Relaxed structures: Ge4S7Se

One point defect at a time was put into Ge4S7Se: S vacancy (site 2 of 3); Ge vacancy (next to 6 S). The perfect cell has 24 atoms. Its lattice was held, and the atoms relaxed.

A neutral S vacancy (site 2 of 3) in Ge4S7Se (R3m), 24-atom cell, relaxed in PBEsol (GPAW):
23
Lattice="3.4723 -6.0142 0 -6.9446 0 0 0 4.0095 -11.1838" pbc="T T T"
Ge 0.163 -0.1 -10.49
Se -3.463 -2.016 -9.218
S -1.627 0.934 -9.149
S 0.078 -2.004 -9.027
S -5.175 0.926 -9.027
Ge -1.703 -1.004 -7.72
Ge 0.014 1.968 -7.72
Ge 1.74 -1.01 -7.644
S -1.789 -2.983 -6.318
S 1.79 -2.993 -6.292
S -3.463 -0.062 -6.292
S -0.03 0.012 -6.305
Ge -3.485 -2.003 -4.884
Se -0.342 -3.817 -3.622
S -5.212 -1.006 -3.468
S -3.621 -3.92 -3.428
S -1.893 -0.927 -3.428
Ge 1.528 -3.064 -2.27
Ge -3.532 0.2 -2.27
Ge -1.891 -2.923 -1.772
S 1.764 -5.033 -0.829
S -1.516 -5.279 -0.599
S 0.337 -2.071 -0.599

A neutral Ge vacancy (next to 6 S) in Ge4S7Se (R3m), 24-atom cell, spin-polarized, relaxed in PBEsol (GPAW):
{"group": "R3m", "cell": {"a": 6.945, "c": 33.551}, "sites": [["Ge", "3a", 0, 0, 0.3123], ["Ge", "9b", 0.1677, 0.3354, 0.8941], ["Ge", "9b", 0.1721, 0.3443, 0.3963], ["S", "3a", 0, 0, 0.1867], ["S", "3a", 0, 0, 0.6864], ["S", "9b", 0.007, 0.5035, 0.4356], ["S", "9b", 0.0101, 0.5051, 0.9363], ["S", "9b", 0.1687, 0.3374, 0.5228], ["S", "9b", 0.1718, 0.3436, 0.0212], ["Se", "3a", 0, 0, 0.4416], ["Se", "3a", 0, 0, 0.9423]]}
